Relaxed structures: NaMgF3

The crystal structure of NaMgF3 was changed from Pnma to Cmcm or Pm-3m. The composition was held, and the atoms and the lattice relaxed within each structure's symmetry.

NaMgF3 (Pnma), relaxed in PBEsol (VASP):
{"group": "Pnma", "cell": {"a": 5.495, "b": 7.654, "c": 5.348}, "sites": [["F", "4c", 0.0298, 0.75, 0.5922], ["F", "8d", 0.2053, 0.5483, 0.2027], ["Mg", "4b", 0, 0, 0.5], ["Na", "4c", 0.0483, 0.25, 0.9875]]}

NaMgF3 (Pnma), relaxed in LDA (SIESTA):
{"group": "Pnma", "cell": {"a": 5.434, "b": 7.514, "c": 5.248}, "sites": [["F", "4c", 0.0377, 0.75, 0.6036], ["F", "8d", 0.2025, 0.5546, 0.1991], ["Mg", "4b", 0, 0, 0.5], ["Na", "4c", 0.0564, 0.25, 0.9839]]}

NaMgF3 (Cmcm), relaxed in LDA (SIESTA):
{"group": "Cmcm", "cell": {"a": 2.954, "b": 9.785, "c": 7.221}, "sites": [["F", "4c", 0, 0.0747, 0.25], ["F", "8f", 0, 0.3705, 0.059], ["Mg", "4a", 0, 0, 0], ["Na", "4c", 0, 0.2558, 0.75]]}

NaMgF3 (Pm-3m), unstable to distortion according to a learned potential, relaxed in PBEsol (VASP):
{"group": "Pm-3m", "cell": {"a": 3.898}, "sites": [["F", "3c", 0, 0.5, 0.5], ["Mg", "1b", 0.5, 0.5, 0.5], ["Na", "1a", 0, 0, 0]]}

NaMgF3 (Pm-3m), unstable to distortion according to a learned potential, relaxed in LDA (SIESTA):
{"group": "Pm-3m", "cell": {"a": 3.848}, "sites": [["F", "3c", 0, 0.5, 0.5], ["Mg", "1b", 0.5, 0.5, 0.5], ["Na", "1a", 0, 0, 0]]}
